Relaxed structures: AlTeS

Shear strain was applied to AlTeS between [010] and [001]. The strain is the decrease of the right angle between them, in hundredths of a radian. Indices refer to the conventional cell of the ordered crystal (P21/c). On the tetragonal axes of the simpler crystal in which S and Te aren't told apart, [001] is of the type <100> and [010] is of the type <100>. Only the atoms relaxed in the strained cells.

AlTeS (P21/c), +1.5% shear strain between [010] and [001], relaxed in r2SCAN (VASP):
{"group": "P-1", "cell": {"a": 4.588, "b": 6.71, "c": 9.124, "alpha": 89.79, "beta": 89.14, "gamma": 90.0}, "sites": [["Al", "2i", 0.247, 0.117, 0.1246], ["Al", "2i", 0.253, 0.1171, 0.6247], ["S", "2i", 0.2473, 0.9998, 0.3748], ["S", "2i", 0.2527, 0.9988, 0.875], ["Te", "2i", 0.2112, 0.5073, 0.1215], ["Te", "2i", 0.2887, 0.5068, 0.6243]]}

AlTeS (P21/c), +1.5% shear strain between [010] and [001], relaxed in PBEsol (VASP):
{"group": "P-1", "cell": {"a": 4.584, "b": 6.608, "c": 9.016, "alpha": 89.95, "beta": 89.14, "gamma": 90.0}, "sites": [["Al", "2i", 0.2487, 0.118, 0.1249], ["Al", "2i", 0.2514, 0.1181, 0.625], ["S", "2i", 0.2483, 0.9957, 0.3749], ["S", "2i", 0.2517, 0.9949, 0.875], ["Te", "2i", 0.2174, 0.5143, 0.1221], ["Te", "2i", 0.2824, 0.5138, 0.6249]]}

AlTeS (P21/c), +3% shear strain between [010] and [001], relaxed in r2SCAN (VASP):
{"group": "P-1", "cell": {"a": 4.588, "b": 6.71, "c": 9.125, "alpha": 89.79, "beta": 88.28, "gamma": 90.0}, "sites": [["Al", "2i", 0.247, 0.1172, 0.1246], ["Al", "2i", 0.2529, 0.1175, 0.6248], ["S", "2i", 0.2472, 0.0003, 0.3746], ["S", "2i", 0.2527, 0.9984, 0.8751], ["Te", "2i", 0.2107, 0.5077, 0.1203], ["Te", "2i", 0.2891, 0.5066, 0.6255]]}

AlTeS (P21/c), +3% shear strain between [010] and [001], relaxed in PBEsol (VASP):
{"group": "P-1", "cell": {"a": 4.584, "b": 6.608, "c": 9.017, "alpha": 89.95, "beta": 88.28, "gamma": 90.0}, "sites": [["Al", "2i", 0.2486, 0.1179, 0.1249], ["Al", "2i", 0.2514, 0.1183, 0.625], ["S", "2i", 0.2482, 0.9963, 0.3748], ["S", "2i", 0.2517, 0.9949, 0.8751], ["Te", "2i", 0.2175, 0.5143, 0.1211], ["Te", "2i", 0.2826, 0.5137, 0.626]]}

AlTeS (P21/c), +4.5% shear strain between [010] and [001], relaxed in r2SCAN (VASP):
{"group": "P-1", "cell": {"a": 4.589, "b": 6.71, "c": 9.126, "alpha": 89.79, "beta": 87.42, "gamma": 89.99}, "sites": [["Al", "2i", 0.2469, 0.1168, 0.1245], ["Al", "2i", 0.253, 0.1173, 0.6248], ["S", "2i", 0.2471, 0.0009, 0.3745], ["S", "2i", 0.2528, 0.9978, 0.8753], ["Te", "2i", 0.2102, 0.5078, 0.1187], ["Te", "2i", 0.2895, 0.506, 0.6271]]}

AlTeS (P21/c), +4.5% shear strain between [010] and [001], relaxed in PBEsol (VASP):
{"group": "P-1", "cell": {"a": 4.585, "b": 6.608, "c": 9.018, "alpha": 89.95, "beta": 87.42, "gamma": 90.0}, "sites": [["Al", "2i", 0.2491, 0.1161, 0.125], ["Al", "2i", 0.251, 0.1169, 0.6249], ["S", "2i", 0.2488, 0.9958, 0.3748], ["S", "2i", 0.2511, 0.9944, 0.8751], ["Te", "2i", 0.2292, 0.5134, 0.1217], ["Te", "2i", 0.2711, 0.5128, 0.6273]]}
